Relaxed structures from a DFT study of In on Mo's site in MoTe2 (P63/mmc)

They can include metastable forms and reference structures, such as a clean host or a free molecule. Learned potentials proposed many of the starting structures, and made any amorphous part.

A periodic cell (InMo37Te76, charge -1, atomic moments summing to 1.8 μB), relaxed in r2SCAN+rVV10:
114
Lattice="-12.3977 -9.2029 0 -14.1688 6.1353 0 -7.0844 0 -14.1809" pbc="T T T"
Te -17.525 -8.296 -12.462
Te -19.502 -4.918 -12.457
Te -28.243 -2.102 -12.486
Te -10.718 -2.109 -12.463
Te -21.277 -1.964 -12.471
Te -17.722 -1.969 -12.495
Te -9.054 0.916 -12.454
Te -12.496 0.976 -12.478
Te -17.661 4.026 -12.474
Te -16 -5.157 -12.387
Te -26.555 -5.143 -12.425
Te -23.016 -5.14 -12.409
Te -24.77 -2.062 -12.433
Te -14.214 -2.081 -12.423
Te -26.6 0.984 -12.433
Te -23.055 1.043 -12.441
Te -19.51 1.044 -12.428
Te -15.966 1.009 -12.445
Te -21.28 4.118 -12.413
Mo -15.742 -7.265 -10.636
In -19.484 -7.159 -10.635
Mo -28.33 -4.11 -10.636
Mo -24.792 -4.103 -10.637
Mo -14.188 -4.123 -10.635
Mo -21.325 -3.922 -10.637
Mo -17.705 -3.89 -10.635
Mo -26.544 -1.068 -10.636
Mo -8.999 -1.146 -10.637
Mo -23.017 -0.985 -10.636
Mo -19.483 -1.011 -10.636
Mo -15.979 -1.017 -10.637
Mo -12.445 -1.042 -10.636
Mo -24.851 2.017 -10.635
Mo -17.71 2.029 -10.636
Mo -14.204 2.001 -10.636
Mo -10.829 1.985 -10.637
Mo -21.285 2.058 -10.636
Mo -19.377 4.971 -10.636
Te -15.999 -5.157 -8.884
Te -23.015 -5.14 -8.865
Te -21.281 4.118 -8.86
Te -17.525 -8.298 -8.809
Te -12.43 -5.153 -8.837
Te -19.502 -4.917 -8.813
Te -28.243 -2.102 -8.786
Te -24.769 -2.062 -8.841
Te -14.213 -2.08 -8.85
Te -10.717 -2.108 -8.81
Te -21.278 -1.966 -8.802
Te -17.721 -1.968 -8.777
Te -9.053 0.916 -8.821
Te -23.054 1.042 -8.83
Te -19.51 1.044 -8.843
Te -15.965 1.008 -8.828
Te -12.495 0.976 -8.794
Te -17.66 4.025 -8.8
Te -14.156 4.061 -8.848
Te -19.478 -7.156 -5.36
Te -17.703 -4.087 -5.351
Te -8.855 -1.027 -5.351
Te -10.629 2.05 -5.353
Te -15.931 -7.156 -5.344
Te -12.395 -7.157 -5.324
Te -24.796 -4.086 -5.34
Te -21.258 -4.085 -5.348
Te -14.166 -4.091 -5.338
Te -10.63 -4.093 -5.336
Te -23.029 -1.022 -5.334
Te -19.482 -1.02 -5.341
Te -15.935 -1.02 -5.338
Te -12.398 -1.025 -5.341
Te -5.31 -1.025 -5.349
Te -21.255 2.044 -5.344
Te -17.712 2.046 -5.34
Te -14.171 2.051 -5.34
Te -15.937 5.115 -5.334
Mo -19.479 -5.109 -3.559
Mo -8.856 1.023 -3.562
Mo -5.311 1.023 -3.556
Mo -14.17 -8.18 -3.533
Mo -23.026 -5.112 -3.546
Mo -15.94 -5.111 -3.545
Mo -12.398 -5.109 -3.531
Mo -8.856 -5.112 -3.542
Mo -24.793 -2.047 -3.531
Mo -21.254 -2.042 -3.544
Mo -17.709 -2.046 -3.547
Mo -14.169 -2.045 -3.541
Mo -10.625 -2.045 -3.546
Mo -7.084 -2.046 -3.549
Mo -19.483 1.024 -3.545
Mo -15.94 1.026 -3.543
Mo -12.398 1.025 -3.55
Mo -17.711 4.091 -3.544
Mo -14.166 4.091 -3.541
Te -21.249 -4.093 -1.755
Te -19.478 -1.021 -1.751
Te -12.395 -1.018 -1.751
Te -8.851 -1.017 -1.758
Te -5.315 -1.019 -1.753
Te -10.622 2.042 -1.757
Te -7.085 2.048 -1.764
Te -15.946 -7.154 -1.746
Te -12.395 -7.157 -1.73
Te -24.792 -4.095 -1.738
Te -17.712 -4.092 -1.749
Te -14.172 -4.088 -1.739
Te -10.621 -4.086 -1.74
Te -7.085 -4.089 -1.747
Te -23.019 -1.02 -1.738
Te -15.941 -1.02 -1.748
Te -17.712 2.046 -1.748
Te -14.166 2.046 -1.745
Te -15.939 5.109 -1.739

A periodic cell (InMo37Te76, charge +1, atomic moments summing to 2 μB), relaxed in r2SCAN+rVV10:
114
Lattice="-12.3977 -9.2029 0 -14.1688 6.1353 0 -7.0844 0 -14.1809" pbc="T T T"
Te -17.54 -8.347 -12.472
Te -19.541 -4.867 -12.474
Te -28.28 -2.089 -12.478
Te -10.724 -2.103 -12.487
Te -17.716 -1.974 -12.482
Te -21.296 -1.938 -12.48
Te -12.483 0.979 -12.501
Te -17.659 4.019 -12.487
Te -26.566 -5.13 -12.427
Te -23.03 -5.128 -12.411
Te -15.989 -5.142 -12.409
Te -24.796 -2.05 -12.439
Te -14.202 -2.071 -12.421
Te -9.02 0.928 -12.359
Te -26.602 0.994 -12.439
Te -23.066 1.044 -12.443
Te -19.5 1.036 -12.423
Te -15.946 1.011 -12.439
Te -21.277 4.093 -12.413
Mo -15.791 -7.231 -10.638
In -19.31 -7.041 -10.635
Mo -28.35 -4.11 -10.636
Mo -24.808 -4.088 -10.637
Mo -14.193 -4.119 -10.636
Mo -21.342 -3.89 -10.637
Mo -17.698 -3.925 -10.636
Mo -9.009 -1.196 -10.632
Mo -26.568 -1.049 -10.637
Mo -23.045 -0.978 -10.637
Mo -19.49 -1.019 -10.636
Mo -15.965 -1.018 -10.635
Mo -12.424 -1.022 -10.634
Mo -24.849 2.035 -10.634
Mo -21.29 2.039 -10.635
Mo -17.699 2.036 -10.636
Mo -14.169 2.016 -10.635
Mo -10.853 2.004 -10.632
Mo -19.37 4.943 -10.635
Te -23.03 -5.123 -8.86
Te -15.988 -5.143 -8.864
Te -9.02 0.931 -8.908
Te -21.276 4.092 -8.856
Te -17.54 -8.346 -8.8
Te -12.434 -5.142 -8.831
Te -19.542 -4.865 -8.796
Te -28.281 -2.087 -8.796
Te -14.202 -2.071 -8.849
Te -10.726 -2.105 -8.78
Te -24.797 -2.049 -8.835
Te -17.716 -1.975 -8.789
Te -21.296 -1.939 -8.793
Te -23.065 1.043 -8.828
Te -19.5 1.035 -8.849
Te -15.947 1.012 -8.832
Te -12.487 0.979 -8.767
Te -17.657 4.018 -8.784
Te -14.167 4.075 -8.844
Te -19.474 -7.157 -5.357
Te -8.854 -1.021 -5.353
Te -10.622 2.045 -5.354
Te -15.929 -7.154 -5.338
Te -12.395 -7.158 -5.325
Te -24.799 -4.086 -5.337
Te -21.258 -4.082 -5.346
Te -17.701 -4.086 -5.347
Te -14.169 -4.09 -5.337
Te -10.632 -4.096 -5.336
Te -23.031 -1.024 -5.334
Te -19.483 -1.019 -5.34
Te -15.939 -1.018 -5.337
Te -12.402 -1.025 -5.341
Te -5.307 -1.03 -5.341
Te -21.254 2.041 -5.345
Te -17.711 2.046 -5.336
Te -14.174 2.053 -5.338
Te -15.937 5.113 -5.33
Mo -23.024 -5.115 -3.551
Mo -19.478 -5.11 -3.56
Mo -10.625 -2.043 -3.552
Mo -7.087 -2.048 -3.552
Mo -12.397 1.025 -3.553
Mo -8.853 1.023 -3.56
Mo -5.311 1.024 -3.552
Mo -14.168 -8.18 -3.533
Mo -15.94 -5.11 -3.541
Mo -12.399 -5.11 -3.532
Mo -8.857 -5.113 -3.545
Mo -24.794 -2.047 -3.529
Mo -21.254 -2.042 -3.544
Mo -17.711 -2.044 -3.546
Mo -14.171 -2.045 -3.543
Mo -19.485 1.024 -3.543
Mo -15.94 1.024 -3.54
Mo -17.71 4.09 -3.536
Mo -14.168 4.09 -3.535
Te -21.249 -4.094 -1.758
Te -17.714 -4.09 -1.75
Te -12.394 -1.018 -1.755
Te -8.853 -1.018 -1.759
Te -5.319 -1.021 -1.755
Te -10.622 2.04 -1.76
Te -7.086 2.05 -1.763
Te -15.941 -7.157 -1.745
Te -12.395 -7.155 -1.732
Te -24.788 -4.101 -1.743
Te -14.174 -4.084 -1.742
Te -10.62 -4.083 -1.746
Te -7.086 -4.089 -1.748
Te -23.018 -1.019 -1.74
Te -19.481 -1.021 -1.75
Te -15.942 -1.022 -1.747
Te -17.712 2.042 -1.746
Te -14.163 2.042 -1.745
Te -15.938 5.116 -1.736

A periodic cell (InMo37Te76, atomic moments summing to 2.7 μB), relaxed in r2SCAN+rVV10:
114
Lattice="-12.3977 -9.2029 0 -14.1688 6.1353 0 -7.0844 0 -14.1809" pbc="T T T"
Te -17.54 -8.299 -12.459
Te -19.499 -4.904 -12.459
Te -28.266 -2.086 -12.476
Te -10.709 -2.106 -12.475
Te -21.28 -1.954 -12.479
Te -17.711 -1.971 -12.482
Te -9.046 0.908 -12.456
Te -12.482 0.984 -12.484
Te -17.658 4.03 -12.481
Te -26.553 -5.129 -12.426
Te -23.006 -5.136 -12.407
Te -15.981 -5.14 -12.406
Te -24.781 -2.053 -12.439
Te -14.199 -2.07 -12.424
Te -26.593 0.992 -12.441
Te -23.054 1.043 -12.44
Te -19.498 1.039 -12.425
Te -15.947 1.017 -12.447
Te -21.268 4.111 -12.411
Mo -15.772 -7.221 -10.635
In -19.469 -7.147 -10.633
Mo -28.337 -4.112 -10.636
Mo -24.788 -4.09 -10.637
Mo -14.182 -4.119 -10.635
Mo -21.311 -3.908 -10.636
Mo -17.68 -3.92 -10.634
Mo -8.994 -1.159 -10.637
Mo -26.551 -1.052 -10.636
Mo -23.032 -0.99 -10.636
Mo -19.49 -1.014 -10.636
Mo -15.964 -1.011 -10.637
Mo -12.423 -1.029 -10.636
Mo -24.843 2.025 -10.635
Mo -21.284 2.05 -10.636
Mo -17.695 2.038 -10.637
Mo -14.184 2.015 -10.636
Mo -10.815 1.982 -10.638
Mo -19.367 4.969 -10.635
Te -23.005 -5.138 -8.868
Te -15.979 -5.141 -8.862
Te -21.267 4.111 -8.861
Te -17.536 -8.301 -8.81
Te -12.423 -5.146 -8.829
Te -19.499 -4.902 -8.809
Te -28.264 -2.086 -8.795
Te -24.778 -2.055 -8.833
Te -14.198 -2.068 -8.847
Te -10.707 -2.103 -8.797
Te -21.279 -1.955 -8.793
Te -17.71 -1.969 -8.789
Te -9.045 0.91 -8.819
Te -23.052 1.043 -8.83
Te -19.498 1.039 -8.849
Te -15.947 1.016 -8.827
Te -12.479 0.986 -8.788
Te -17.656 4.027 -8.79
Te -14.155 4.075 -8.846
Te -19.478 -7.156 -5.36
Te -15.928 -7.155 -5.342
Te -12.394 -7.157 -5.323
Te -24.795 -4.085 -5.337
Te -21.258 -4.082 -5.347
Te -17.702 -4.085 -5.35
Te -14.164 -4.09 -5.337
Te -10.629 -4.093 -5.334
Te -23.029 -1.021 -5.332
Te -19.482 -1.02 -5.342
Te -15.934 -1.019 -5.339
Te -12.397 -1.025 -5.339
Te -8.854 -1.028 -5.349
Te -5.309 -1.027 -5.347
Te -21.255 2.044 -5.343
Te -17.71 2.045 -5.34
Te -10.63 2.05 -5.349
Te -14.169 2.052 -5.339
Te -15.936 5.116 -5.335
Mo -19.478 -5.107 -3.561
Mo -8.854 1.023 -3.561
Mo -5.31 1.024 -3.557
Mo -14.169 -8.18 -3.533
Mo -23.025 -5.111 -3.546
Mo -15.938 -5.109 -3.546
Mo -12.397 -5.108 -3.531
Mo -8.854 -5.111 -3.541
Mo -24.791 -2.046 -3.53
Mo -21.252 -2.04 -3.544
Mo -17.708 -2.043 -3.548
Mo -14.167 -2.044 -3.542
Mo -10.623 -2.043 -3.545
Mo -7.082 -2.046 -3.548
Mo -19.482 1.024 -3.545
Mo -15.938 1.026 -3.543
Mo -12.397 1.025 -3.548
Mo -17.709 4.09 -3.545
Mo -14.165 4.092 -3.541
Te -21.247 -4.093 -1.755
Te -17.712 -4.091 -1.753
Te -19.477 -1.021 -1.751
Te -12.394 -1.019 -1.75
Te -8.849 -1.016 -1.756
Te -5.313 -1.018 -1.755
Te -10.621 2.042 -1.758
Te -7.084 2.05 -1.767
Te -15.947 -7.153 -1.749
Te -12.396 -7.157 -1.732
Te -24.79 -4.096 -1.738
Te -14.173 -4.086 -1.741
Te -10.621 -4.084 -1.741
Te -7.082 -4.088 -1.747
Te -23.017 -1.019 -1.738
Te -15.94 -1.02 -1.749
Te -17.711 2.046 -1.749
Te -14.165 2.046 -1.746
Te -15.939 5.108 -1.741

A periodic cell (InMo37Te76, charge +2, atomic moments summing to 1.1 μB), relaxed in r2SCAN+rVV10:
114
Lattice="-12.3977 -9.2029 0 -14.1688 6.1353 0 -7.0844 0 -14.1809" pbc="T T T"
Te -17.574 -8.311 -12.465
Te -26.58 -5.113 -12.459
Te -19.549 -4.887 -12.468
Te -28.297 -2.074 -12.503
Te -14.215 -2.059 -12.457
Te -10.742 -2.098 -12.524
Te -24.813 -2.037 -12.468
Te -17.734 -1.97 -12.506
Te -21.306 -1.94 -12.506
Te -26.618 1.007 -12.469
Te -23.078 1.05 -12.47
Te -19.517 1.046 -12.456
Te -15.965 1.028 -12.476
Te -12.495 0.994 -12.534
Te -17.676 4.039 -12.517
Te -23.039 -5.109 -12.438
Te -16.008 -5.129 -12.435
Te -9.016 0.941 -12.391
Te -21.28 4.107 -12.448
Mo -15.808 -7.21 -10.664
Mo -28.367 -4.102 -10.663
Mo -24.821 -4.074 -10.666
Mo -14.208 -4.104 -10.666
Mo -21.356 -3.881 -10.653
Mo -17.708 -3.917 -10.656
Mo -9.02 -1.181 -10.683
Mo -26.583 -1.032 -10.665
Mo -23.062 -0.978 -10.665
Mo -19.509 -1.003 -10.664
Mo -15.978 -1.005 -10.672
Mo -12.434 -1.011 -10.669
Mo -14.188 2.031 -10.673
Mo -10.854 2.015 -10.671
Mo -24.862 2.052 -10.67
Mo -21.304 2.058 -10.668
Mo -17.72 2.055 -10.67
Mo -19.385 4.95 -10.652
In -19.354 -7.041 -10.57
Te -23.046 -5.113 -8.885
Te -16.001 -5.126 -8.886
Te -12.447 -5.122 -8.863
Te -14.215 -2.055 -8.878
Te -24.814 -2.036 -8.861
Te -9.047 0.934 -8.908
Te -15.962 1.029 -8.867
Te -23.079 1.056 -8.863
Te -19.517 1.052 -8.879
Te -21.294 4.107 -8.882
Te -14.183 4.085 -8.874
Te -17.526 -8.346 -8.804
Te -19.545 -4.821 -8.793
Te -28.295 -2.073 -8.823
Te -10.73 -2.082 -8.816
Te -17.725 -1.953 -8.821
Te -21.311 -1.923 -8.816
Te -12.496 0.995 -8.807
Te -17.667 4.024 -8.805
Te -19.476 -7.158 -5.364
Te -21.26 -4.082 -5.351
Te -17.7 -4.085 -5.354
Te -8.853 -1.025 -5.356
Te -10.624 2.046 -5.359
Te -15.93 -7.155 -5.345
Te -12.395 -7.157 -5.335
Te -24.798 -4.088 -5.345
Te -14.167 -4.089 -5.346
Te -10.631 -4.096 -5.342
Te -23.031 -1.023 -5.34
Te -19.483 -1.018 -5.347
Te -15.938 -1.017 -5.348
Te -12.399 -1.025 -5.349
Te -5.309 -1.032 -5.346
Te -21.256 2.041 -5.348
Te -17.713 2.045 -5.344
Te -14.172 2.051 -5.347
Te -15.94 5.113 -5.339
Mo -23.024 -5.115 -3.555
Mo -19.478 -5.11 -3.567
Mo -15.938 -5.109 -3.55
Mo -17.71 -2.043 -3.554
Mo -14.171 -2.042 -3.552
Mo -10.625 -2.045 -3.556
Mo -7.088 -2.049 -3.553
Mo -12.397 1.024 -3.559
Mo -8.853 1.022 -3.565
Mo -5.311 1.022 -3.558
Mo -14.166 -8.179 -3.543
Mo -12.401 -5.111 -3.541
Mo -8.857 -5.114 -3.548
Mo -24.794 -2.048 -3.54
Mo -21.255 -2.041 -3.55
Mo -19.484 1.023 -3.548
Mo -15.939 1.025 -3.55
Mo -17.709 4.088 -3.544
Mo -14.169 4.09 -3.546
Te -15.939 -7.156 -1.755
Te -24.791 -4.099 -1.753
Te -21.248 -4.094 -1.767
Te -17.712 -4.09 -1.761
Te -14.174 -4.083 -1.752
Te -10.624 -4.085 -1.753
Te -7.087 -4.091 -1.755
Te -19.48 -1.022 -1.759
Te -15.941 -1.021 -1.758
Te -12.396 -1.019 -1.763
Te -8.855 -1.018 -1.765
Te -5.317 -1.021 -1.764
Te -17.71 2.042 -1.755
Te -14.164 2.043 -1.756
Te -10.622 2.04 -1.766
Te -7.085 2.05 -1.771
Te -12.395 -7.156 -1.743
Te -23.022 -1.023 -1.748
Te -15.938 5.116 -1.748

A periodic cell (InMo37Te76, charge -3), relaxed in r2SCAN+rVV10:
114
Lattice="-12.3977 -9.2029 0 -14.1688 6.1353 0 -7.0844 0 -14.1809" pbc="T T T"
Te -28.267 -2.092 -12.467
Te -10.718 -2.107 -12.468
Te -21.281 -1.952 -12.472
Te -17.718 -1.968 -12.473
Te -15.95 1.017 -12.458
Te -12.483 0.98 -12.476
Te -17.657 4.033 -12.47
Te -17.551 -8.29 -12.436
Te -26.546 -5.138 -12.418
Te -23.001 -5.137 -12.402
Te -15.99 -5.14 -12.401
Te -19.501 -4.908 -12.44
Te -24.768 -2.056 -12.433
Te -14.212 -2.074 -12.408
Te -9.043 0.91 -12.435
Te -26.609 0.979 -12.431
Te -23.063 1.055 -12.428
Te -19.496 1.051 -12.413
Te -21.271 4.114 -12.407
Mo -15.765 -7.208 -10.634
In -19.493 -7.148 -10.634
Mo -28.331 -4.113 -10.635
Mo -24.778 -4.097 -10.636
Mo -14.204 -4.132 -10.632
Mo -21.322 -3.904 -10.635
Mo -17.669 -3.913 -10.632
Mo -8.996 -1.176 -10.635
Mo -26.544 -1.076 -10.634
Mo -23.021 -0.978 -10.633
Mo -19.496 -1.011 -10.634
Mo -15.981 -0.985 -10.635
Mo -12.428 -1.033 -10.634
Mo -24.874 2.028 -10.633
Mo -17.67 2.036 -10.635
Mo -14.199 1.993 -10.635
Mo -10.826 1.993 -10.635
Mo -21.285 2.066 -10.635
Mo -19.375 4.961 -10.635
Te -23.002 -5.137 -8.87
Te -15.989 -5.142 -8.863
Te -14.211 -2.072 -8.858
Te -19.496 1.051 -8.857
Te -21.271 4.115 -8.864
Te -14.148 4.067 -8.854
Te -17.554 -8.291 -8.834
Te -12.439 -5.158 -8.835
Te -19.5 -4.909 -8.828
Te -28.267 -2.093 -8.802
Te -24.768 -2.059 -8.836
Te -10.716 -2.105 -8.8
Te -21.28 -1.955 -8.797
Te -17.717 -1.967 -8.795
Te -9.043 0.912 -8.833
Te -15.95 1.018 -8.813
Te -12.483 0.982 -8.792
Te -23.061 1.056 -8.839
Te -17.657 4.033 -8.8
Te -19.478 -7.157 -5.361
Te -17.703 -4.086 -5.351
Te -8.857 -1.028 -5.352
Te -10.629 2.05 -5.354
Te -15.93 -7.157 -5.344
Te -12.395 -7.158 -5.323
Te -24.797 -4.085 -5.339
Te -21.259 -4.082 -5.349
Te -14.165 -4.091 -5.338
Te -10.631 -4.096 -5.333
Te -23.03 -1.021 -5.332
Te -19.482 -1.02 -5.342
Te -15.935 -1.02 -5.337
Te -12.4 -1.026 -5.341
Te -5.309 -1.026 -5.349
Te -21.256 2.042 -5.343
Te -17.713 2.045 -5.337
Te -14.171 2.053 -5.338
Te -15.936 5.115 -5.335
Mo -19.478 -5.106 -3.56
Mo -8.856 1.021 -3.562
Mo -5.31 1.023 -3.555
Mo -14.171 -8.182 -3.531
Mo -23.025 -5.111 -3.544
Mo -15.939 -5.11 -3.544
Mo -12.399 -5.109 -3.528
Mo -8.856 -5.112 -3.538
Mo -24.79 -2.048 -3.528
Mo -21.253 -2.041 -3.542
Mo -17.709 -2.045 -3.546
Mo -14.168 -2.046 -3.539
Mo -10.625 -2.044 -3.544
Mo -7.083 -2.046 -3.548
Mo -19.484 1.023 -3.542
Mo -15.939 1.026 -3.54
Mo -12.398 1.025 -3.548
Mo -17.711 4.091 -3.541
Mo -14.165 4.093 -3.537
Te -21.246 -4.094 -1.751
Te -8.851 -1.017 -1.755
Te -10.621 2.041 -1.757
Te -7.085 2.049 -1.765
Te -15.947 -7.155 -1.743
Te -12.397 -7.159 -1.728
Te -24.79 -4.095 -1.732
Te -17.712 -4.093 -1.747
Te -14.173 -4.088 -1.734
Te -10.624 -4.085 -1.736
Te -7.084 -4.088 -1.743
Te -23.018 -1.022 -1.733
Te -19.478 -1.023 -1.746
Te -15.942 -1.02 -1.745
Te -12.395 -1.018 -1.746
Te -5.316 -1.019 -1.749
Te -17.712 2.045 -1.745
Te -14.165 2.045 -1.74
Te -15.941 5.109 -1.734

A periodic cell (InMo37Te76, charge -2, atomic moments summing to 0.9 μB), relaxed in r2SCAN+rVV10:
114
Lattice="-12.3977 -9.2029 0 -14.1688 6.1353 0 -7.0844 0 -14.1809" pbc="T T T"
Te -28.226 -2.103 -12.483
Te -10.698 -2.096 -12.466
Te -21.263 -1.927 -12.473
Te -17.704 -1.941 -12.496
Te -12.458 0.984 -12.49
Te -17.627 4.035 -12.472
Te -17.526 -8.296 -12.446
Te -16.001 -5.155 -12.374
Te -26.52 -5.141 -12.418
Te -22.984 -5.125 -12.397
Te -19.493 -4.891 -12.448
Te -14.191 -2.067 -12.414
Te -24.753 -2.044 -12.433
Te -9.015 0.924 -12.446
Te -26.593 0.992 -12.44
Te -15.928 1.016 -12.446
Te -23.049 1.066 -12.431
Te -19.479 1.067 -12.417
Te -21.252 4.12 -12.408
Mo -15.724 -7.273 -10.634
In -19.468 -7.138 -10.633
Mo -28.297 -4.114 -10.635
Mo -24.764 -4.082 -10.636
Mo -14.174 -4.121 -10.633
Mo -21.297 -3.88 -10.636
Mo -17.7 -3.854 -10.633
Mo -8.98 -1.159 -10.634
Mo -26.53 -1.055 -10.634
Mo -23.01 -0.964 -10.635
Mo -19.466 -0.99 -10.635
Mo -15.964 -1.005 -10.634
Mo -12.414 -1.017 -10.633
Mo -24.865 2.031 -10.633
Mo -17.658 2.045 -10.635
Mo -14.163 1.993 -10.635
Mo -10.809 1.983 -10.635
Mo -21.27 2.072 -10.635
Mo -19.347 4.967 -10.635
Te -15.999 -5.155 -8.893
Te -22.984 -5.124 -8.876
Te -14.192 -2.068 -8.852
Te -19.478 1.066 -8.853
Te -21.251 4.119 -8.861
Te -14.122 4.062 -8.853
Te -17.525 -8.298 -8.822
Te -12.423 -5.145 -8.827
Te -19.492 -4.889 -8.819
Te -28.225 -2.103 -8.786
Te -10.697 -2.096 -8.8
Te -24.751 -2.045 -8.837
Te -21.262 -1.929 -8.798
Te -17.704 -1.94 -8.772
Te -9.014 0.926 -8.822
Te -15.928 1.017 -8.825
Te -12.458 0.985 -8.78
Te -23.047 1.065 -8.838
Te -17.627 4.035 -8.798
Te -19.479 -7.157 -5.361
Te -17.704 -4.087 -5.352
Te -8.855 -1.027 -5.354
Te -10.627 2.051 -5.353
Te -15.931 -7.156 -5.348
Te -12.394 -7.156 -5.325
Te -24.796 -4.086 -5.339
Te -21.259 -4.084 -5.348
Te -14.167 -4.09 -5.34
Te -10.629 -4.093 -5.336
Te -23.028 -1.022 -5.334
Te -19.482 -1.019 -5.341
Te -15.935 -1.02 -5.338
Te -12.398 -1.025 -5.34
Te -5.311 -1.027 -5.35
Te -21.255 2.042 -5.345
Te -17.711 2.045 -5.34
Te -14.171 2.051 -5.339
Te -15.936 5.114 -5.335
Mo -19.48 -5.108 -3.56
Mo -8.855 1.022 -3.561
Mo -5.31 1.023 -3.557
Mo -14.171 -8.181 -3.533
Mo -23.026 -5.111 -3.543
Mo -15.94 -5.111 -3.546
Mo -12.399 -5.109 -3.531
Mo -8.856 -5.113 -3.541
Mo -24.793 -2.047 -3.53
Mo -21.254 -2.042 -3.543
Mo -17.709 -2.045 -3.546
Mo -14.169 -2.046 -3.54
Mo -10.624 -2.044 -3.545
Mo -7.085 -2.048 -3.55
Mo -19.484 1.025 -3.543
Mo -15.94 1.025 -3.541
Mo -12.397 1.025 -3.548
Mo -17.71 4.091 -3.543
Mo -14.167 4.091 -3.539
Te -21.247 -4.093 -1.752
Te -8.85 -1.018 -1.756
Te -5.315 -1.02 -1.754
Te -10.621 2.042 -1.755
Te -7.084 2.048 -1.764
Te -15.945 -7.154 -1.745
Te -12.398 -7.157 -1.73
Te -24.793 -4.095 -1.735
Te -17.712 -4.092 -1.749
Te -14.174 -4.089 -1.737
Te -10.623 -4.087 -1.739
Te -7.085 -4.089 -1.744
Te -23.019 -1.021 -1.735
Te -19.477 -1.02 -1.749
Te -15.941 -1.02 -1.745
Te -12.395 -1.018 -1.748
Te -17.711 2.047 -1.746
Te -14.165 2.045 -1.741
Te -15.94 5.111 -1.736

A periodic cell (InMo17Te36, charge +2, net moment 1 μB), relaxed in HSE06:
54
Lattice="10.6266 0 0 5.3133 9.2029 0 0 0 14.1809" pbc="T T T"
Te 5.288 0.973 1.617
Te 8.869 7.191 1.601
Te 12.324 7.189 1.613
Te 1.912 0.844 1.722
Te 10.532 4.344 1.721
Te 5.282 7.161 1.746
Te 8.711 0.947 1.806
Te 3.46 4.06 1.794
Te 7.063 4.084 1.756
Mo 3.695 1.944 3.518
Mo 6.858 2.005 3.512
Mo 5.287 5.118 3.512
Mo 8.71 5.348 3.52
Mo 12.387 5.335 3.522
Mo 7.187 7.969 3.518
Mo 14.013 8.019 3.506
Mo 10.609 8.19 3.518
In 10.801 2.181 3.568
Te 8.699 0.946 5.218
Te 3.468 4.064 5.242
Te 1.939 0.827 5.345
Te 7.058 4.081 5.274
Te 10.538 4.377 5.347
Te 5.275 7.16 5.279
Te 5.294 0.976 5.415
Te 8.873 7.19 5.434
Te 12.338 7.202 5.418
Te 3.54 2.048 8.856
Te 7.083 2.046 8.855
Te 10.623 2.046 8.85
Te 5.306 5.112 8.851
Te 8.843 5.114 8.858
Te 12.398 5.114 8.854
Te 7.075 8.175 8.859
Te 10.624 8.185 8.863
Te 14.168 8.185 8.855
Mo 1.769 1.028 10.623
Mo 5.317 1.033 10.625
Mo 8.861 1.03 10.625
Mo 3.544 4.096 10.624
Mo 7.078 4.095 10.626
Mo 10.627 4.094 10.621
Mo 5.311 7.157 10.626
Mo 8.853 7.162 10.625
Mo 12.404 7.163 10.624
Te 3.538 2.047 12.393
Te 7.085 2.045 12.395
Te 10.625 2.047 12.395
Te 5.305 5.11 12.399
Te 8.847 5.111 12.39
Te 12.395 5.112 12.391
Te 7.076 8.177 12.391
Te 10.626 8.181 12.385
Te 14.166 8.183 12.395

A periodic cell (InMo17Te36, charge +1, net moment 2 μB), relaxed in HSE06:
54
Lattice="10.6266 0 0 5.3133 9.2029 0 0 0 14.1809" pbc="T T T"
Te 8.895 7.188 1.633
Te 1.942 0.837 1.718
Te 5.318 0.982 1.667
Te 10.552 4.356 1.706
Te 12.366 7.194 1.678
Te 8.767 0.966 1.843
Te 3.51 4.077 1.832
Te 7.096 4.082 1.774
Te 5.314 7.152 1.77
Mo 3.688 1.937 3.542
Mo 6.923 2.019 3.542
In 10.87 2.212 3.543
Mo 5.352 5.123 3.542
Mo 8.743 5.34 3.544
Mo 12.382 5.292 3.542
Mo 7.211 7.982 3.54
Mo 14.087 8.046 3.543
Mo 10.618 8.184 3.542
Te 8.767 0.967 5.242
Te 3.51 4.076 5.252
Te 7.096 4.081 5.311
Te 5.316 7.152 5.313
Te 1.942 0.836 5.365
Te 5.319 0.98 5.418
Te 10.552 4.355 5.38
Te 12.365 7.192 5.406
Te 8.893 7.191 5.451
Te 3.538 2.043 8.862
Te 7.082 2.042 8.863
Te 10.624 2.043 8.86
Te 5.304 5.106 8.858
Te 8.844 5.109 8.865
Te 12.395 5.11 8.86
Te 7.074 8.173 8.866
Te 10.622 8.18 8.869
Te 14.166 8.181 8.861
Mo 1.771 1.024 10.632
Mo 5.314 1.029 10.633
Mo 8.86 1.026 10.632
Mo 3.541 4.09 10.632
Mo 7.078 4.09 10.632
Mo 10.627 4.093 10.631
Mo 5.31 7.153 10.632
Mo 8.852 7.157 10.631
Mo 12.402 7.157 10.631
Te 3.537 2.043 12.403
Te 7.084 2.041 12.403
Te 10.624 2.044 12.403
Te 5.304 5.106 12.405
Te 8.845 5.108 12.398
Te 12.395 5.109 12.402
Te 7.075 8.172 12.399
Te 10.624 8.176 12.394
Te 14.165 8.179 12.401
